Sr3PtAl2InSb2 (Amm2)

Sr3PtAl2InSb2 was derived from Sr3PtIn3Sn2 (P-62m) by replacing 66.7% of the In by Al in an ordered pattern, then replacing Sn by Sb.

The geometry is from r2SCAN (VASP, 500 eV cutoff) under symmetry constraints. Values from PBEsol (VASP) and the machine-learned potential PET-OMAD-S follow a separate relaxation.

Computing times, on virtual CPUs of a shared Intel Xeon server
Method | k-points | One run
r2SCAN (VASP) | 5×5×7 | 5.3 min on 2 CPUs
PBEsol (VASP) | 5×5×7 | 3.9 min on 1 CPU
rMS-RPBEl (VASP) | 5×5×7 | 6 min on 2 CPUs
PET-OMAD-S | n/a | under 1 s on 1 CPU
One run is the wall time to compute the 9-atom cell from scratch, at fixed geometry with those k-points, plus any analysis of its bands, orbitals and charges, which differs between methods.

The density of states is a broadened average over interpolated bands, and can be 20% or more from the value at the Fermi level itself.

Orthorhombic, Amm2 (No. 38), with a = 4.492 Å, b = 13.000 Å, c = 8.327 Å
Sr 4d (0, 0.2052, 0.204), 2a (0, 0, 0.603)
Al 4e (1/2, 0.3960, 0.413)
In 2b (1/2, 0, 0.216)
Sb 4e (1/2, 0.1747, 0.489)
Pt 2a (0, 0, 0.969)

Property | Method and value
Formation energy (eV/atom) | r2SCAN gives −0.833, PBEsol gives −0.734, PET-OMAD-S gives −0.740
Volume per atom (Å³) | r2SCAN gives 27.01, PBEsol gives 25.81, PET-OMAD-S gives 25.51
Bulk modulus (GPa) | PET-OMAD-S gives 49
Density of states at E_F (states/eV per atom) | r2SCAN gives 0.30, PBEsol gives 0.30

It has no band gap in r2SCAN.

At 0 K, PET-OMAD-S finds no imaginary vibration in a supercell of 18 atoms.